Relaxed structures from a DFT study of interstitial F in ZnSe (F-43m)

They can include metastable forms and reference structures, such as a clean host or a free molecule. Learned potentials proposed many of the starting structures, and made any amorphous part.

A periodic cell (FSe27Zn27, charge -1), relaxed in r2SCAN:
55
Lattice="-8.4998 0 8.4998 0 8.4998 8.4998 -8.4998 8.4998 0" pbc="T T T"
Zn -0.02 0.021 0.019
Zn -2.845 2.845 0.041
Zn -5.694 5.693 0.05
Zn -2.842 0.049 2.842
Zn -5.683 2.846 2.845
Zn -0.041 2.842 2.844
Zn -8.487 5.689 2.845
Zn -2.846 5.681 2.847
Zn -5.685 8.495 2.846
Se -4.262 4.255 4.266
Se -7.099 7.099 4.276
Se -9.921 9.919 4.279
Zn -5.692 0.053 5.695
Zn -8.489 2.846 5.685
Zn -2.844 2.845 5.686
Zn -5.682 5.683 5.685
Zn -0.049 5.692 5.697
Zn -8.518 8.511 5.74
Zn -2.843 8.495 5.686
Se -7.102 4.268 7.106
Se -9.972 7.042 7.051
Se -4.272 7.1 7.103
Se -12.751 9.919 7.113
Se -7.06 9.952 7.065
Se -9.924 12.747 7.113
Zn -5.684 2.845 8.49
Zn -8.513 5.744 8.52
Zn -2.842 5.688 8.488
Zn -11.291 8.502 8.506
Zn -5.741 8.508 8.523
Zn -8.505 11.291 8.508
Se -12.752 12.752 9.836
Se -9.924 4.268 9.928
Se -12.756 7.101 9.931
Se -15.595 9.927 9.933
Se -4.275 9.92 9.924
Se -7.108 12.749 9.928
Se -9.93 15.592 9.934
Se -7.044 7.038 9.985
Se -9.951 9.945 9.956
Zn -8.503 8.502 11.294
Zn -11.43 11.437 11.433
Zn -14.045 14.049 11.489
Se -9.927 7.099 12.758
Se -12.758 9.839 12.762
Se -7.106 9.92 12.755
Se -15.708 12.763 12.774
F -12.765 12.781 12.769
Se -9.835 12.756 12.759
Se -12.765 15.711 12.77
Zn -14.057 11.48 14.059
Zn -11.483 14.058 14.054
Se -9.932 9.931 15.598
Se -15.6 15.596 15.603
Se -12.772 12.765 15.709

A periodic cell (FSe27Zn27, charge +1), relaxed in r2SCAN:
55
Lattice="-8.4998 0 8.4998 0 8.4998 8.4998 -8.4998 8.4998 0" pbc="T T T"
Zn -5.672 5.654 0.03
Zn -2.777 0.421 2.781
Zn -2.849 5.652 2.848
Zn -5.701 2.852 2.877
Zn -5.695 8.465 2.859
Se -4.271 4.24 4.272
Se -7.106 7.038 4.274
Se -9.841 10.023 4.321
Zn -11.138 5.548 5.633
Zn -2.88 2.853 5.703
Zn -5.697 5.633 5.696
Zn -0.034 5.658 5.677
Zn -8.48 8.491 5.677
Zn -2.86 8.467 5.691
Zn -6.004 0.131 6.007
Se -7.101 4.189 7.104
Se -4.271 7.04 7.105
Se -9.9 7.064 7.067
Se -12.755 9.855 7.097
Se -7.07 9.927 7.072
Se -9.922 12.718 7.106
Zn -11.355 2.934 8.452
Zn -8.498 5.654 8.5
Zn -11.35 8.433 8.51
Zn -5.676 8.492 8.477
Zn -14.239 11.216 8.486
Zn -8.511 11.291 8.51
Zn -11.409 14.072 8.484
Zn -8.688 16.982 8.688
Se -4.315 10.02 9.841
Se -9.92 4.26 9.925
Se -12.772 7.056 9.942
Se -7.065 7.067 9.904
Se -9.9 9.829 9.902
Se -12.748 12.554 9.852
Se -7.104 12.717 9.922
Se -15.655 9.865 9.981
Se -10.15 15.432 10.156
Zn -5.627 5.556 11.138
Zn -11.328 11.212 11.328
Zn -8.448 2.936 11.36
Zn -8.509 8.437 11.351
Zn -8.483 14.07 11.408
Se -12.229 15.358 12.238
Se -9.849 12.552 12.75
Se -9.941 7.056 12.771
Se -12.772 9.866 12.771
Se -7.092 9.856 12.758
Se -15.515 12.834 12.754
F -13.648 15.55 13.657
Zn -14.154 11.344 14.149
Zn -8.485 11.216 14.241
Se -12.752 12.824 15.516
Se -9.979 9.865 15.655
Se -15.789 15.534 15.794

A periodic cell (FSe27Zn27, atomic moments summing to 0.8 μB), relaxed in r2SCAN:
55
Lattice="-8.4998 0 8.4998 0 8.4998 8.4998 -8.4998 8.4998 0" pbc="T T T"
Zn -0.158 0.089 0.158
Zn -2.756 0.188 2.759
Zn -2.846 5.663 2.845
Zn -5.684 8.499 2.849
Zn -5.67 2.811 2.861
Se -4.261 4.229 4.262
Se -7.093 7.053 4.255
Se -9.873 9.956 4.273
Zn -2.864 2.812 5.671
Zn -5.68 5.649 5.678
Zn -8.493 8.483 5.673
Zn -2.851 8.498 5.682
Zn -8.517 14.181 5.715
Zn -5.968 0.057 5.967
Se -7.083 4.204 7.087
Se -9.904 7.044 7.067
Se -4.253 7.052 7.093
Se -12.757 9.838 7.075
Se -7.073 9.907 7.076
Se -9.931 12.694 7.088
Zn -11.373 2.912 8.469
Zn -8.497 5.645 8.499
Zn -11.339 8.437 8.5
Zn -5.671 8.482 8.492
Zn -14.179 11.26 8.471
Zn -8.508 11.294 8.507
Zn -11.353 14.111 8.492
Zn -5.711 14.179 8.514
Se -9.924 4.253 9.928
Se -7.064 7.046 9.908
Se -12.775 7.065 9.937
Se -9.906 9.838 9.908
Se -4.268 9.955 9.874
Se -12.743 12.625 9.859
Se -7.086 12.694 9.931
Se -15.609 9.933 9.966
Se -9.961 15.516 9.964
Zn -8.499 8.439 11.341
Zn -11.315 11.276 11.316
Zn -14.119 14.102 11.254
Zn -8.468 2.914 11.378
Zn -8.491 14.111 11.352
Se -12.304 15.313 12.308
Se -9.855 12.624 12.744
Se -9.935 7.065 12.776
Se -7.073 9.839 12.758
Se -12.76 9.907 12.76
Se -15.558 12.812 12.775
F -13.957 15.28 13.969
Zn -11.251 14.098 14.122
Zn -8.469 11.262 14.179
Zn -14.166 11.357 14.165
Se -9.964 9.933 15.608
Se -12.77 12.807 15.56
Se -15.845 15.568 15.849

A periodic cell (FSe64Zn64, charge -1), relaxed in r2SCAN:
129
Lattice="-11.333 0 11.333 0 11.333 11.333 -11.333 11.333 0" pbc="T T T"
Zn -5.662 5.663 0.033
Zn -8.511 8.513 0.037
Zn -2.84 0 2.839
Se -4.247 4.249 4.244
Se -7.085 7.084 4.249
Se -9.92 9.922 4.247
Se -12.75 12.751 4.251
Zn -5.661 0.047 5.652
Zn -2.833 2.839 5.672
Zn -5.665 5.668 5.663
Zn -0.04 5.663 5.653
Zn -14.134 8.511 5.657
Zn -8.503 8.507 5.664
Zn -11.334 11.34 5.675
Zn -8.507 14.14 5.657
Se -7.084 4.251 7.083
Se -9.918 7.085 7.082
Se -4.251 7.084 7.083
Se -12.746 9.932 7.09
Se -7.084 9.92 7.082
Se -9.929 12.749 7.091
Se -15.571 12.762 7.088
Se -12.758 15.573 7.091
Zn -8.515 0.044 8.506
Zn -5.665 2.835 8.502
Zn -14.137 5.664 8.503
Zn -8.504 5.669 8.501
Zn -11.339 8.508 8.501
Zn -5.666 8.507 8.501
Zn -0.04 8.517 8.507
Zn -14.195 11.315 8.523
Zn -8.504 11.342 8.502
Zn -5.661 14.142 8.504
Zn -11.313 14.195 8.524
Zn -14.166 17.001 8.502
Se -9.922 4.249 9.919
Se -12.748 7.094 9.925
Se -7.083 7.084 9.916
Se -15.629 9.875 9.869
Se -9.923 9.923 9.919
Se -4.248 9.923 9.919
Se -18.412 12.761 9.928
Se -12.753 12.752 9.902
Se -7.093 12.751 9.925
Se -15.578 15.578 9.921
Se -9.879 15.624 9.874
Se -12.759 18.411 9.928
Zn -11.33 0.001 11.329
Zn -14.173 2.844 11.328
Zn -8.495 2.838 11.334
Zn -11.339 5.68 11.332
Zn -14.193 8.534 11.305
Zn -8.504 8.507 11.335
Zn -2.833 8.499 11.333
Zn -16.976 11.314 11.303
Zn -11.346 11.347 11.334
Zn -5.676 11.343 11.331
Zn -14.158 14.16 11.336
Zn -8.531 14.194 11.308
Zn -16.997 17.001 11.334
Zn -11.312 16.977 11.305
Se -12.75 4.252 12.75
Se -9.933 7.092 12.74
Se -12.751 9.915 12.745
Se -7.091 9.934 12.74
Se -9.916 12.749 12.746
Se -15.591 12.75 12.742
Se -4.25 12.752 12.749
Se -18.41 15.573 12.741
Se -12.751 15.59 12.743
Se -15.57 18.412 12.74
Se -15.572 7.096 12.752
Se -18.409 9.934 12.756
Se -21.25 12.752 12.751
Se -7.095 15.572 12.753
Se -9.935 18.409 12.755
Se -12.751 21.252 12.75
Zn -8.51 5.664 14.13
Zn -5.66 8.515 14.13
Zn -11.33 2.843 14.171
Zn -14.168 5.68 14.161
Zn -16.999 8.507 14.161
Zn -11.312 8.539 14.186
Zn -19.826 11.34 14.166
Zn -14.162 11.344 14.151
Zn -8.537 11.313 14.187
Zn -16.976 14.187 14.178
Zn -11.341 14.164 14.152
Zn -5.676 14.172 14.161
Zn -14.184 16.98 14.179
Zn -8.505 17.001 14.161
Zn -11.335 19.831 14.165
Se -18.41 18.413 15.464
Se -12.76 7.095 15.565
Se -15.579 9.923 15.576
Se -9.869 9.869 15.628
Se -18.408 12.747 15.568
Se -12.747 12.747 15.577
Se -7.095 12.762 15.562
Se -21.249 15.587 15.583
Se -15.614 15.615 15.609
Se -9.923 15.58 15.576
Se -12.744 18.409 15.567
Se -15.586 21.251 15.584
Zn -14.165 8.507 16.996
Zn -16.997 11.342 16.994
Zn -11.309 11.312 16.962
Zn -14.181 14.186 16.968
Zn -8.505 14.167 16.995
Zn -11.338 17 16.994
Zn -17.099 17.102 17.094
Zn -19.698 19.701 17.135
Se -12.76 9.937 18.406
Se -15.571 12.749 18.405
Se -9.937 12.762 18.406
Se -18.416 15.475 18.411
Se -12.746 15.572 18.406
Se -21.378 18.419 18.415
F -18.427 18.439 18.423
Se -15.471 18.416 18.407
Se -18.421 21.384 18.411
Zn -19.716 17.131 19.71
Zn -17.133 19.716 19.701
Zn -14.168 11.342 19.825
Zn -11.339 14.172 19.825
Se -15.585 15.588 21.247
Se -21.25 21.251 21.248
Se -12.752 12.753 21.251
Se -18.42 18.42 21.371

A periodic cell (FSe64Zn64, charge +1), relaxed in r2SCAN:
129
Lattice="-11.333 0 11.333 0 11.333 11.333 -11.333 11.333 0" pbc="T T T"
Zn -2.867 2.835 0.049
Zn -0.143 0.027 0.142
Zn -5.677 2.944 2.794
Zn -8.521 5.698 2.845
Zn -5.671 8.511 2.842
Zn -2.933 0.028 2.931
Zn -0.049 2.834 2.867
Zn -11.342 8.505 2.864
Zn -8.524 11.341 2.853
Se -4.253 4.297 4.254
Se -7.097 7.103 4.258
Se -9.933 9.922 4.271
Se -12.797 12.743 4.3
Zn -5.603 0.426 5.604
Zn -8.536 2.898 5.702
Zn -2.795 2.943 5.678
Zn -11.344 5.667 5.698
Zn -5.676 5.705 5.676
Zn -14.137 8.435 5.728
Zn -8.513 8.507 5.686
Zn -2.842 8.512 5.671
Zn -11.34 11.336 5.691
Zn -5.675 11.332 5.674
Zn -8.511 14.162 5.669
Se -7.1 4.287 7.1
Se -9.929 7.084 7.101
Se -4.258 7.103 7.097
Se -12.756 9.907 7.099
Se -7.094 9.92 7.094
Se -9.927 12.754 7.094
Se -15.522 12.875 7.148
Se -12.717 15.655 7.104
Zn -11.358 2.82 8.54
Zn -5.703 2.9 8.537
Zn -8.533 5.673 8.532
Zn -2.845 5.698 8.52
Zn -16.798 8.392 8.478
Zn -11.336 8.494 8.522
Zn -5.687 8.507 8.512
Zn -14.138 11.344 8.507
Zn -8.509 11.337 8.508
Zn -2.854 11.342 8.524
Zn -11.324 14.199 8.5
Zn -5.669 14.162 8.51
Zn -14.114 5.571 8.561
Zn -8.8 0.194 8.8
Se -9.94 4.239 9.941
Se -12.752 7.07 9.929
Se -7.102 7.084 9.928
Se -15.573 9.929 9.898
Se -9.924 9.918 9.923
Se -4.271 9.922 9.933
Se -18.42 12.759 9.942
Se -12.74 12.772 9.914
Se -7.093 12.754 9.926
Se -15.589 15.604 9.941
Se -9.908 15.623 9.907
Se -12.753 18.444 9.928
Zn -17.015 5.737 11.298
Zn -5.7 5.667 11.344
Zn -19.835 8.531 11.342
Zn -14.157 8.507 11.332
Zn -8.523 8.495 11.335
Zn -2.865 8.504 11.342
Zn -17.012 11.311 11.341
Zn -5.691 11.336 11.339
Zn -11.33 11.351 11.329
Zn -14.171 14.167 11.336
Zn -8.5 14.199 11.322
Zn -11.338 17.018 11.336
Zn -8.54 2.821 11.358
Zn -11.351 5.659 11.351
Se -15.588 7.11 12.743
Se -12.74 9.922 12.739
Se -15.581 12.725 12.735
Se -9.914 12.773 12.738
Se -18.427 15.535 12.736
Se -12.746 15.58 12.745
Se -7.104 15.655 12.717
Se -12.774 4.253 12.775
Se -9.929 7.07 12.751
Se -18.429 9.928 12.769
Se -7.098 9.907 12.755
Se -4.3 12.744 12.796
Se -21.295 12.755 12.792
Se -15.592 18.398 12.757
Se -9.929 18.443 12.753
Se -12.87 21.245 12.87
Zn -8.562 5.571 14.114
Zn -5.728 8.435 14.137
Zn -8.508 11.345 14.136
Zn -14.167 5.709 14.167
Zn -11.332 8.507 14.156
Zn -14.165 11.322 14.164
Zn -17.004 14.126 14.158
Zn -11.337 14.167 14.17
Zn -14.169 16.976 14.168
Se -7.147 12.874 15.52
Se -18.412 18.258 15.498
Se -12.743 7.111 15.587
Se -15.587 9.922 15.587
Se -9.898 9.931 15.572
Se -18.427 12.743 15.592
Se -12.737 12.726 15.58
Se -15.568 15.528 15.567
Se -21.289 15.57 15.608
Se -9.94 15.604 15.588
Se -12.757 18.398 15.591
Se -15.77 21.149 15.771
Zn -8.478 8.395 16.797
Zn -11.298 5.738 17.014
Zn -11.342 11.312 17.01
Zn -14.159 14.128 17.003
Zn -16.988 16.917 16.986
Se -17.871 21.033 17.873
Se -12.769 9.929 18.43
Se -15.592 12.744 18.427
Se -9.942 12.759 18.419
Se -12.735 15.535 18.426
Se -18.425 15.568 18.425
Se -15.498 18.257 18.411
Se -21.189 18.501 18.408
F -19.271 21.27 19.273
Zn -11.342 8.534 19.836
Zn -19.818 17.03 19.815
Se -18.409 18.5 21.188
Se -12.793 12.756 21.295
Se -15.609 15.57 21.289
Se -21.406 21.258 21.408

A periodic cell (FSe64Zn64, atomic moments summing to 0.7 μB), relaxed in r2SCAN:
129
Lattice="-11.333 0 11.333 0 11.333 11.333 -11.333 11.333 0" pbc="T T T"
Zn -2.868 2.871 0.013
Zn -0.176 0.084 0.175
Zn -5.666 2.886 2.801
Zn -5.672 8.506 2.833
Zn -8.514 11.338 2.838
Zn -2.854 0.029 2.853
Zn -0.014 2.871 2.868
Se -4.245 4.268 4.245
Se -7.085 7.08 4.25
Se -9.922 9.91 4.252
Se -12.755 12.759 4.262
Zn -5.539 0.179 5.54
Zn -8.497 2.832 5.686
Zn -2.801 2.886 5.666
Zn -5.668 5.674 5.667
Zn -8.501 8.499 5.667
Zn -2.833 8.507 5.672
Zn -11.335 11.331 5.667
Zn -5.669 11.336 5.669
Zn -8.501 14.171 5.669
Se -7.086 4.251 7.086
Se -9.917 7.075 7.083
Se -4.249 7.08 7.085
Se -12.749 9.906 7.08
Se -7.083 9.911 7.083
Se -9.916 12.745 7.083
Se -15.542 12.797 7.088
Se -12.725 15.612 7.089
Zn -5.687 2.832 8.498
Zn -14.121 5.61 8.509
Zn -8.506 5.665 8.506
Zn -11.332 8.493 8.501
Zn -5.667 8.498 8.501
Zn -14.154 11.33 8.496
Zn -8.5 11.332 8.499
Zn -2.839 11.338 8.513
Zn -11.322 14.178 8.498
Zn -5.67 14.171 8.5
Zn -14.171 16.996 8.505
Zn -8.801 0.075 8.8
Se -9.916 4.235 9.918
Se -12.745 7.069 9.916
Se -7.082 7.075 9.918
Se -15.579 9.906 9.894
Se -9.916 9.91 9.916
Se -4.252 9.909 9.922
Se -18.426 12.717 9.913
Se -7.083 12.745 9.916
Se -12.742 12.752 9.909
Se -15.589 15.562 9.911
Se -9.905 15.597 9.906
Se -12.757 18.402 9.921
Zn -17.025 5.718 11.305
Zn -11.332 5.659 11.333
Zn -14.162 8.501 11.324
Zn -8.501 8.493 11.332
Zn -17.005 11.297 11.33
Zn -11.328 11.337 11.328
Zn -5.668 11.331 11.335
Zn -19.839 14.143 11.328
Zn -14.169 14.154 11.332
Zn -8.498 14.177 11.322
Zn -17.007 16.98 11.327
Zn -11.335 16.994 11.335
Zn -14.175 19.814 11.331
Se -15.587 7.097 12.744
Se -9.916 7.07 12.746
Se -12.74 9.911 12.741
Se -7.08 9.906 12.75
Se -15.582 12.719 12.736
Se -9.908 12.752 12.743
Se -18.414 15.538 12.727
Se -12.746 15.562 12.746
Se -7.089 15.612 12.725
Se -15.585 18.382 12.739
Se -12.759 4.261 12.759
Se -18.431 9.916 12.756
Se -21.274 12.781 12.793
Se -4.262 12.76 12.755
Se -9.921 18.403 12.757
Se -12.831 21.217 12.832
Zn -8.51 5.611 14.122
Zn -17.001 19.802 14.149
Zn -14.166 5.699 14.166
Zn -11.325 8.501 14.163
Zn -14.163 11.321 14.162
Zn -8.496 11.331 14.154
Zn -16.996 14.139 14.155
Zn -11.333 14.153 14.168
Zn -14.163 16.978 14.163
Zn -8.506 16.996 14.17
Zn -11.331 19.814 14.175
Se -7.087 12.796 15.542
Se -18.395 18.32 15.508
Se -12.744 7.096 15.588
Se -15.586 9.916 15.587
Se -9.893 9.907 15.579
Se -18.421 12.746 15.584
Se -12.735 12.718 15.582
Se -15.567 15.54 15.567
Se -21.254 15.601 15.606
Se -9.911 15.562 15.588
Se -12.738 18.382 15.585
Se -15.554 21.221 15.555
Zn -19.791 19.768 16.913
Zn -11.305 5.719 17.026
Zn -11.33 11.298 17.005
Zn -14.155 14.139 16.995
Zn -16.983 16.958 16.983
Zn -11.327 16.979 17.006
Zn -14.149 19.802 17
Se -17.95 20.987 17.951
Se -12.755 9.916 18.432
Se -15.584 12.746 18.421
Se -9.912 12.717 18.427
Se -12.726 15.537 18.413
Se -18.421 15.584 18.421
Se -15.507 18.319 18.395
Se -21.23 18.472 18.424
F -19.588 20.987 19.597
Zn -11.327 14.143 19.84
Zn -19.827 17.038 19.826
Zn -16.913 19.766 19.792
Zn -22.657 19.87 19.876
Se -18.423 18.469 21.231
Se -12.793 12.781 21.274
Se -15.605 15.6 21.253
Se -21.514 21.269 21.514
Zn -19.874 19.87 22.655

A periodic cell (FSe27Zn27, charge +1), relaxed in r2SCAN:
55
Lattice="-8.4998 0 8.4998 0 8.4998 8.4998 -8.4998 8.4998 0" pbc="T T T"
Zn -5.686 5.683 0.026
Zn -0.188 2.686 2.79
Zn -5.667 2.863 2.831
Zn -8.505 5.701 2.831
Zn -2.853 5.681 2.85
Zn -5.686 8.511 2.847
Se -4.263 4.264 4.261
Se -7.098 7.099 4.26
Se -10.007 9.864 4.319
Zn -2.929 2.828 5.699
Zn -8.494 2.857 5.668
Zn -11.308 5.67 5.659
Zn -5.671 5.7 5.666
Zn -8.541 8.457 5.685
Zn -0.177 5.751 5.844
Zn -5.57 11.262 5.778
Se -7.079 4.269 7.079
Se -9.936 7.064 7.121
Se -4.236 7.116 7.056
Se -12.796 9.889 7.122
Se -7.16 9.942 7.075
Se -9.995 12.704 7.149
Zn -5.634 8.601 8.416
Zn -8.495 0.039 8.499
Zn -11.309 2.876 8.499
Zn -5.705 2.859 8.493
Zn -8.466 5.68 8.502
Zn -2.84 5.72 8.492
Zn -11.351 8.502 8.523
Zn -8.538 11.338 8.574
Se -7.063 7.201 9.805
Se -9.901 4.281 9.941
Se -12.77 7.087 9.94
Se -15.594 9.945 9.947
Se -4.244 9.956 9.899
Se -12.703 12.735 9.875
Se -7.1 12.759 9.927
Se -9.916 15.61 9.908
Se -9.933 9.891 9.955
Zn -5.263 6.079 10.923
Zn -8.461 8.516 11.342
Zn -2.844 8.531 11.302
Zn -11.303 11.359 11.356
F -15.225 13.542 11.925
Se -9.902 7.085 12.743
Se -12.754 9.939 12.738
Se -7.081 9.937 12.747
Se -9.899 12.765 12.748
Se -12.709 15.63 12.774
Se -15.981 12.382 13.143
Zn -11.313 8.539 14.148
Zn -5.701 8.524 14.155
Se -9.908 9.941 15.581
Se -12.746 12.787 15.596
Se -15.588 15.584 15.588

A periodic cell (FSe64Zn64, charge +1), relaxed in r2SCAN:
129
Lattice="-11.333 0 11.333 0 11.333 11.333 -11.333 11.333 0" pbc="T T T"
Zn -2.843 5.67 2.836
Zn -5.668 8.497 2.834
Zn -8.535 11.27 2.841
Zn -0.087 2.808 2.859
Se -4.254 4.248 4.248
Se -7.086 7.083 4.249
Se -9.942 9.89 4.271
Se -12.798 12.718 4.278
Zn -2.868 2.83 5.678
Zn -11.326 5.664 5.671
Zn -5.661 5.676 5.654
Zn -0.053 5.697 5.708
Zn -8.505 8.484 5.669
Zn -11.357 11.319 5.68
Zn -8.533 14.159 5.733
Se -7.102 9.96 7.035
Se -7.079 4.251 7.071
Se -9.912 7.071 7.098
Se -4.233 7.101 7.054
Se -12.761 9.899 7.1
Se -15.602 12.738 7.102
Se -9.941 12.726 7.108
Se -12.757 15.567 7.079
Zn -2.794 5.69 8.449
Zn -5.632 8.601 8.396
Zn -11.323 2.841 8.5
Zn -5.691 2.841 8.483
Zn -14.168 5.662 8.508
Zn -8.469 5.662 8.489
Zn -11.332 8.491 8.508
Zn -14.173 11.327 8.508
Zn -8.503 11.331 8.515
Zn -11.342 14.169 8.513
Zn -5.667 14.167 8.504
Zn -8.508 17.005 8.506
Se -7.066 7.198 9.8
Se -9.894 4.256 9.938
Se -12.749 7.075 9.926
Se -15.588 9.909 9.926
Se -9.912 9.9 9.925
Se -4.234 9.941 9.896
Se -12.752 12.741 9.923
Se -7.085 12.749 9.915
Se -18.418 12.752 9.934
Se -15.521 15.567 9.855
Se -9.919 15.581 9.915
Se -12.743 18.424 9.904
Zn -5.278 6.063 10.931
Zn -8.69 2.64 11.284
Zn -11.348 5.66 11.344
Zn -14.169 8.496 11.34
Zn -8.469 8.514 11.336
Zn -2.797 8.544 11.309
Zn -17.007 11.315 11.339
Zn -11.326 11.329 11.334
Zn -5.661 11.344 11.322
Zn -0.059 11.287 11.303
Zn -14.127 14.177 11.341
Zn -8.499 14.17 11.333
Zn -2.843 14.164 11.33
Zn -11.323 17.011 11.323
Zn -5.672 17 11.335
Zn -8.508 19.83 11.329
F -18.081 16.355 11.915
Se -9.891 7.063 12.742
Se -12.741 9.909 12.747
Se -7.079 9.927 12.747
Se -15.568 12.745 12.733
Se -9.913 12.746 12.746
Se -4.254 12.748 12.749
Se -12.728 15.583 12.748
Se -7.086 15.582 12.749
Se -12.761 4.246 12.753
Se -15.588 7.081 12.752
Se -18.424 9.91 12.753
Se -21.358 12.66 12.802
Se -9.919 18.418 12.751
Se -15.525 18.468 12.765
Se -12.762 21.246 12.765
Se -18.797 15.185 13.146
Zn -11.322 8.503 14.159
Zn -5.69 8.515 14.158
Zn -14.142 11.33 14.164
Zn -8.502 11.342 14.17
Zn -2.868 11.321 14.169
Zn -11.316 14.162 14.171
Zn -5.673 14.169 14.164
Zn -14.127 16.992 14.157
Zn -8.5 17 14.163
Zn -11.343 19.82 14.165
Zn -16.876 14.052 14.285
Zn -8.68 5.72 14.355
Se -12.747 7.089 15.57
Se -15.585 9.932 15.567
Se -9.912 9.914 15.58
Se -18.477 12.741 15.591
Se -7.08 12.746 15.585
Se -12.743 12.75 15.581
Se -15.567 15.601 15.591
Se -9.913 15.584 15.585
Se -18.417 18.401 15.584
Se -12.752 18.408 15.593
Se -15.602 21.229 15.593
Se -21.348 15.529 15.665
Zn -14.154 8.524 16.975
Zn -8.505 8.509 17.005
Zn -16.984 11.346 16.986
Zn -11.324 11.338 16.997
Zn -5.677 11.329 17.003
Zn -14.142 14.168 17.006
Zn -8.502 14.163 16.992
Zn -17.007 16.997 17.023
Zn -14.173 19.826 17.007
Se -12.744 9.925 18.405
Se -15.585 12.762 18.4
Se -9.912 12.753 18.419
Se -18.425 15.579 18.424
Se -12.742 15.585 18.424
Se -21.252 18.417 18.414
Se -15.587 18.408 18.425
Se -18.423 21.244 18.423
Zn -11.33 8.512 19.82
Zn -8.505 11.331 19.828
Zn -14.155 11.356 19.809
Zn -17.006 19.831 19.839
Se -12.749 12.758 21.242
Se -21.254 21.25 21.247
Se -15.588 15.58 21.251
Se -18.421 18.414 21.252

A periodic cell (FSe27Zn27, charge +1), relaxed in r2SCAN:
55
Lattice="-8.4998 0 8.4998 0 8.4998 8.4998 -8.4998 8.4998 0" pbc="T T T"
Zn -8.462 8.45 0.017
Zn -2.814 2.881 0.131
Zn -3.018 5.718 2.738
Zn -8.495 11.31 2.825
Se -4.27 4.264 4.226
Se -7.059 7.048 4.196
Se -9.903 9.887 4.229
Zn -2.831 2.83 5.596
Zn -8.49 8.457 5.61
Zn -8.496 2.856 5.653
Zn -5.694 5.654 5.651
Zn -8.262 13.905 5.669
Zn -5.557 11.206 5.757
Zn -2.875 8.524 6.207
Se -9.901 7.046 7.036
Se -12.778 9.926 6.993
Se -9.917 12.758 6.995
Se -7.109 4.261 7.091
Se -7.029 9.81 7.054
Se -4.344 6.994 7.226
Zn -5.668 2.828 8.446
Zn -11.354 8.499 8.361
Zn -8.446 11.361 8.351
Zn -8.521 5.683 8.52
Zn -11.29 14.115 8.526
Zn -5.734 8.453 8.635
Se -12.826 7.05 9.697
Se -9.912 9.968 9.697
Se -7.073 12.713 9.848
Se -15.565 9.906 9.885
Se -4.254 9.892 9.945
Se -12.758 12.714 9.888
Se -9.899 15.55 9.909
Se -9.918 4.314 10.009
Se -7.17 7.061 10.028
Zn -14.182 8.41 11.198
Zn -8.576 8.679 11.24
Zn -11.261 11.332 11.202
Zn -5.686 11.331 11.319
Zn -14.153 14.136 11.332
Zn -8.475 14.124 11.291
Zn -11.325 16.975 11.328
F -9.117 6.202 12.592
Se -10.618 7.755 12.551
Se -12.478 9.617 12.573
Se -7.121 9.911 12.732
Se -15.374 12.513 12.72
Se -9.908 12.702 12.698
Se -12.745 15.55 12.73
Zn -5.676 8.484 14.101
Zn -11.304 14.144 14.11
Se -15.622 15.562 15.488
Se -12.668 12.676 15.553
Se -9.852 9.997 15.72
Zn -14.218 14.095 16.85

A periodic cell (FSe27Zn27, charge +1), relaxed in r2SCAN:
55
Lattice="-8.4998 0 8.4998 0 8.4998 8.4998 -8.4998 8.4998 0" pbc="T T T"
Zn -2.838 0.068 2.822
Zn -2.842 5.644 2.879
Zn -5.671 8.353 2.886
Zn -8.507 11.339 2.879
Se -4.285 4.222 4.281
Se -7.136 7.02 4.267
Se -9.912 9.91 4.289
Zn -2.832 2.856 5.67
Zn -5.733 5.602 5.677
Zn -0.056 5.695 5.657
Zn -8.495 8.48 5.682
F -7.525 4.417 5.968
Se -4.297 7.217 6.979
Se -12.619 9.72 7.033
Se -9.765 6.904 7.095
Se -7.128 9.963 7.063
Se -9.976 12.795 7.093
Se -6.185 4.423 8.052
Zn -2.87 5.855 8.38
Zn -11.329 2.887 8.475
Zn -11.228 8.291 8.484
Zn -5.662 8.608 8.469
Zn -14.209 10.644 8.463
Zn -8.541 11.383 8.474
Zn -5.701 14.164 8.486
Zn -8.373 5.686 8.735
Se -9.983 9.908 9.84
Se -12.976 13.023 9.768
Se -9.893 4.234 9.947
Se -12.744 7.016 9.921
Se -4.234 9.97 9.899
Se -7.124 12.761 9.903
Se -9.968 15.632 9.873
Se -7.092 7.292 9.998
Se -15.669 9.733 10.031
Zn -11.443 11.204 11.239
Zn -5.684 11.367 11.299
Zn -8.552 14.202 11.276
Zn -5.765 5.858 11.43
Zn -8.581 8.615 11.385
Se -10.14 12.786 12.518
Se -12.841 9.925 12.703
Se -15.609 12.795 12.744
Se -9.955 7.124 12.75
Se -7.081 9.96 12.75
Se -12.716 15.628 12.765
Zn -8.655 11.409 13.884
Zn -5.713 8.478 14.13
Zn -11.32 8.623 14.138
Zn -14.21 11.381 14.155
Zn -11.341 14.163 14.167
Se -9.865 10.041 15.529
Se -12.771 12.762 15.567
Se -15.612 15.581 15.566
Zn -8.565 8.5 16.926
